Relaxed structures: Ta7Fe6

Films of Ta7Fe6 with (10-11) faces were cut to different thicknesses. Each has the bulk's composition, and bare surfaces. The in-plane lattice was held at the bulk's, and all atoms relaxed.

The (10-11) surface of Ta7Fe6 (R-3m), 4.2 Å film, spin-polarized, relaxed in PBEsol:
13
Lattice="4.8905 0 0 -2.4452 8.9867 0 0 0 16.7704" pbc="T T F"
Fe 0 6.582 6.614
Ta 2.445 5.435 6.76
Ta 2.445 8.266 7.075
Ta 0 4.02 7.781
Fe 1.191 1.579 8.073
Fe 3.7 1.579 8.073
Ta 0 8.321 8.385
Fe -1.254 6.077 8.698
Fe 1.254 6.077 8.698
Ta 2.445 3.636 8.99
Ta 2.445 8.377 9.695
Ta 0 2.221 10.011
Fe 2.445 1.074 10.156

The (10-11) surface of Ta7Fe6 (R-3m), 4.2 Å film, spin-polarized, relaxed in r2SCAN (doubtful):
13
Lattice="4.9366 0 0 -2.4683 9.2424 0 0 0 16.7704" pbc="T T F"
Fe 0 6.635 6.657
Ta 2.468 5.405 6.774
Ta 2.468 8.187 7.085
Fe 1.174 1.561 7.822
Fe 3.762 1.561 7.822
Ta 0 4.215 7.845
Ta 0 8.558 8.385
Ta 2.468 3.659 8.925
Fe -1.294 6.313 8.948
Fe 1.294 6.313 8.948
Ta 2.468 8.929 9.685
Ta 0 2.47 9.997
Fe 2.468 1.239 10.113

The (10-11) surface of Ta7Fe6 (R-3m), 8.4 Å film, spin-polarized, relaxed in PBEsol:
26
Lattice="4.8905 0 0 -2.4452 8.9867 0 0 0 20.953" pbc="T T F"
Fe 0 6.38 6.72
Ta 2.445 5.302 6.817
Ta 2.445 8.088 7.041
Ta 0 3.905 7.775
Fe 1.156 1.563 8.033
Fe 3.734 1.563 8.033
Ta 0 8.383 8.265
Fe -1.247 6.196 8.794
Fe 1.247 6.196 8.794
Ta 2.445 3.684 9.111
Ta 2.445 8.448 9.833
Fe 2.445 1.124 10.134
Ta 0 2.185 10.294
Ta 0 4.806 10.659
Fe 2.445 5.867 10.819
Ta 0 7.529 11.12
Ta 2.445 3.307 11.842
Fe 1.247 0.796 12.159
Fe 3.643 0.796 12.159
Ta 2.445 7.595 12.688
Fe -1.156 5.428 12.92
Fe 1.156 5.428 12.92
Ta 0 3.086 13.178
Ta 0 7.89 13.912
Ta 2.445 1.689 14.136
Fe 0 0.611 14.233

The (10-11) surface of Ta7Fe6 (R-3m), 8.4 Å film, spin-polarized, relaxed in r2SCAN (doubtful):
26
Lattice="4.9366 0 0 -2.4683 9.2424 0 0 0 20.953" pbc="T T F"
Fe 0 6.571 6.541
Ta 2.468 5.321 6.732
Ta 2.468 8.088 6.984
Ta 0 4.134 7.8
Fe 1.187 1.594 7.908
Fe 3.749 1.594 7.908
Ta 0 8.572 8.256
Fe -1.251 6.369 8.809
Fe 1.251 6.369 8.809
Ta 2.468 3.799 9.115
Ta 2.468 8.74 9.796
Fe 2.468 1.119 10.057
Ta 0 2.294 10.238
Ta 0 4.896 10.715
Fe 2.468 6.071 10.896
Ta 0 7.693 11.157
Ta 2.468 3.391 11.838
Fe 1.251 0.821 12.144
Fe 3.686 0.821 12.144
Ta 2.468 7.861 12.697
Fe -1.187 5.596 13.045
Fe 1.187 5.596 13.045
Ta 0 3.056 13.153
Ta 0 8.345 13.969
Ta 2.468 1.869 14.221
Fe 0 0.619 14.412

The (10-11) surface of Ta7Fe6 (R-3m), 12.5 Å film, spin-polarized, relaxed in PBEsol:
39
Lattice="4.8905 0 0 -2.4452 8.9867 0 0 0 25.1357" pbc="T T F"
Fe 0 6.369 6.698
Ta 2.445 5.266 6.815
Ta 2.445 8.039 7.01
Ta 0 3.912 7.806
Fe 1.157 1.569 8.039
Fe 3.733 1.569 8.039
Ta 0 8.374 8.236
Fe -1.244 6.181 8.797
Fe 1.244 6.181 8.797
Ta 2.445 3.679 9.143
Ta 2.445 8.454 9.777
Fe 2.445 1.113 10.122
Ta 0 2.186 10.316
Ta 0 4.796 10.704
Fe 2.445 5.844 10.823
Ta 0 7.511 11.068
Ta 2.445 3.267 11.887
Fe 1.259 0.807 12.17
Fe 3.631 0.807 12.17
Ta 2.445 7.656 12.568
Fe -1.186 5.519 12.966
Fe 1.186 5.519 12.966
Ta 0 3.059 13.249
Ta 0 7.801 14.068
Fe 0 0.482 14.313
Ta 2.445 1.53 14.431
Ta 2.445 4.14 14.819
Fe 0 5.213 15.014
Ta 2.445 6.859 15.358
Ta 0 2.647 15.992
Fe 1.202 0.145 16.339
Fe 3.689 0.145 16.339
Ta 0 6.938 16.9
Fe -1.288 4.757 17.097
Fe 1.288 4.757 17.097
Ta 2.445 2.413 17.33
Ta 2.445 7.273 18.126
Ta 0 1.06 18.321
Fe 0 8.943 18.438

The (10-11) surface of Ta7Fe6 (R-3m), 12.5 Å film, spin-polarized, relaxed in r2SCAN (doubtful):
39
Lattice="4.9366 0 0 -2.4683 9.2424 0 0 0 25.1357" pbc="T T F"
Fe 0 6.527 6.509
Ta 2.468 5.263 6.713
Ta 2.468 8.031 6.939
Ta 0 4.098 7.812
Fe 1.189 1.59 7.919
Fe 3.748 1.59 7.919
Ta 0 8.561 8.201
Fe -1.25 6.346 8.775
Fe 1.25 6.346 8.775
Ta 2.468 3.783 9.126
Ta 2.468 8.731 9.735
Fe 2.468 1.112 10.061
Ta 0 2.281 10.262
Ta 0 4.884 10.709
Fe 2.468 6.027 10.837
Ta 0 7.689 11.064
Ta 2.468 3.387 11.876
Fe 1.263 0.823 12.147
Fe 3.674 0.823 12.147
Ta 2.468 7.874 12.568
Fe -1.206 5.683 12.988
Fe 1.206 5.683 12.988
Ta 0 3.119 13.26
Ta 0 8.059 14.072
Fe 0 0.479 14.299
Ta 2.468 1.622 14.427
Ta 2.468 4.225 14.874
Fe 0 5.394 15.075
Ta 2.468 7.017 15.401
Ta 0 2.723 16.009
Fe 1.218 0.159 16.36
Fe 3.719 0.159 16.36
Ta 0 7.187 16.934
Fe -1.279 4.916 17.217
Fe 1.279 4.916 17.217
Ta 2.468 2.407 17.324
Ta 2.468 7.717 18.197
Ta 0 1.243 18.423
Fe 0 9.222 18.626
